Orthorhombic DyLaNi2C4 from first principles

The starting structure is that of DyNiC2 (Amm2), with half of the Dy replaced by La in one ordered arrangement.

The geometry is from PBEsol (420 eV cutoff) under symmetry constraints. Values from the machine-learned potential SevenNet-l3i5 follow a separate relaxation.

Computing times, on virtual CPUs of a shared Intel Xeon (Granite Rapids) server
Method | k-points | One run
PBEsol | 5×10×10 | 95 s on 6 CPUs
SevenNet-l3i5 | n/a | under 1 s on 1 CPU
One run is the wall time to compute the 8-atom cell from scratch, at fixed geometry with those k-points, plus any analysis of its bands, orbitals and charges, which differs between methods.

The density of states is a broadened average over interpolated bands, and can be 20% or more from the value at the Fermi level itself. The formation energy's elemental references include diamond-cubic C. PBEsol: Without U the 4f levels lie too near the Fermi level. Bulk DyLaNi2C4 was computed with parallel spins. At its relaxed geometry under PBEsol, the lower of two antiparallel starts ends within 15 meV per magnetic atom, so the true order is left open.

{"space_group": "Amm2 (No. 38)", "abc_angstrom": [7.491, 4.509, 5.97], "angles": [90, 90, 90], "sites": [["C", "8f", 0.269, 0.3483, 0.1981], ["Ni", "4c", 0.2645, 0, 0.387], ["La", "2a", 0, 0, 0.995], ["Dy", "2b", 0.5, 0, 0.9986]]}

Property | PBEsol | SevenNet-l3i5
Formation energy (eV/atom) | −0.353 | −0.376
Spin moment per atom (μB) | 0.59 | n/a
Volume per atom (Å³) | 12.60 | 13.06
Bulk modulus (GPa) | n/a | 146
Density of states at E_F (states/eV per atom) | 1.00 | n/a

It has no band gap in PBEsol, and the states at the Fermi level are mainly Dy f.

At 0 K, SevenNet-l3i5 finds no imaginary vibration in a supercell of 32 atoms.